Relaxed structures: Mg4HgS5

In Mg4HgS5, every S atom was replaced by Se or Te. Each began in the structure of Mg4HgS5, and the atoms and the lattice relaxed within its symmetry.

Mg4HgS5 (R-3m), unstable to distortion according to a learned potential, relaxed in MS-PBEl (VASP):
{"group": "R-3m", "cell": {"a": 3.747, "c": 46.044}, "sites": [["Hg", "3a", 0, 0, 0], ["Mg", "6c", 0, 0, 0.1993], ["Mg", "6c", 0, 0, 0.4022], ["S", "3b", 0, 0, 0.5], ["S", "6c", 0, 0, 0.1015], ["S", "6c", 0, 0, 0.2963]]}

Mg4HgS5 (R-3m), unstable to distortion according to a learned potential, relaxed in revTPSS (VASP):
{"group": "R-3m", "cell": {"a": 3.73, "c": 45.924}, "sites": [["Hg", "3a", 0, 0, 0], ["Mg", "6c", 0, 0, 0.1992], ["Mg", "6c", 0, 0, 0.4023], ["S", "3b", 0, 0, 0.5], ["S", "6c", 0, 0, 0.1016], ["S", "6c", 0, 0, 0.2962]]}

Mg4HgSe5 (R-3m), unstable to distortion according to a learned potential, relaxed in PBEsol (VASP):
{"group": "R-3m", "cell": {"a": 3.895, "c": 47.71}, "sites": [["Hg", "3a", 0, 0, 0], ["Mg", "6c", 0, 0, 0.1994], ["Mg", "6c", 0, 0, 0.4018], ["Se", "3b", 0, 0, 0.5], ["Se", "6c", 0, 0, 0.1012], ["Se", "6c", 0, 0, 0.2973]]}

Mg4HgTe5 (R-3m), unstable to distortion according to a learned potential, relaxed in PBEsol (VASP):
{"group": "R-3m", "cell": {"a": 4.188, "c": 51.772}, "sites": [["Hg", "3a", 0, 0, 0], ["Mg", "6c", 0, 0, 0.1996], ["Mg", "6c", 0, 0, 0.4013], ["Te", "3b", 0, 0, 0.5], ["Te", "6c", 0, 0, 0.1009], ["Te", "6c", 0, 0, 0.2984]]}

Mg4HgTe5 (R-3m), unstable to distortion according to a learned potential, relaxed in MS-PBEl (VASP):
{"group": "R-3m", "cell": {"a": 4.231, "c": 52.244}, "sites": [["Hg", "3a", 0, 0, 0], ["Mg", "6c", 0, 0, 0.1996], ["Mg", "6c", 0, 0, 0.4012], ["Te", "3b", 0, 0, 0.5], ["Te", "6c", 0, 0, 0.1008], ["Te", "6c", 0, 0, 0.2986]]}

Mg4HgTe5 (R-3m), unstable to distortion according to a learned potential, relaxed in revTPSS (VASP):
{"group": "R-3m", "cell": {"a": 4.213, "c": 52.104}, "sites": [["Hg", "3a", 0, 0, 0], ["Mg", "6c", 0, 0, 0.1995], ["Mg", "6c", 0, 0, 0.4013], ["Te", "3b", 0, 0, 0.5], ["Te", "6c", 0, 0, 0.1009], ["Te", "6c", 0, 0, 0.2983]]}

Mg4HgSe5 (R-3m), held on the lattice of Mg4HgS5, relaxed in r2SCAN (VASP):
{"group": "R-3m", "cell": {"a": 3.723, "c": 45.797}, "sites": [["Hg", "3a", 0, 0, 0], ["Mg", "6c", 0, 0, 0.1992], ["Mg", "6c", 0, 0, 0.4025], ["Se", "3b", 0, 0, 0.5], ["Se", "6c", 0, 0, 0.1017], ["Se", "6c", 0, 0, 0.2962]]}

Mg4HgSe5 (R-3m), held on the lattice of Mg4HgS5, relaxed in PBEsol (VASP):
{"group": "R-3m", "cell": {"a": 3.709, "c": 45.493}, "sites": [["Hg", "3a", 0, 0, 0], ["Mg", "6c", 0, 0, 0.1992], ["Mg", "6c", 0, 0, 0.4023], ["Se", "3b", 0, 0, 0.5], ["Se", "6c", 0, 0, 0.1016], ["Se", "6c", 0, 0, 0.2965]]}
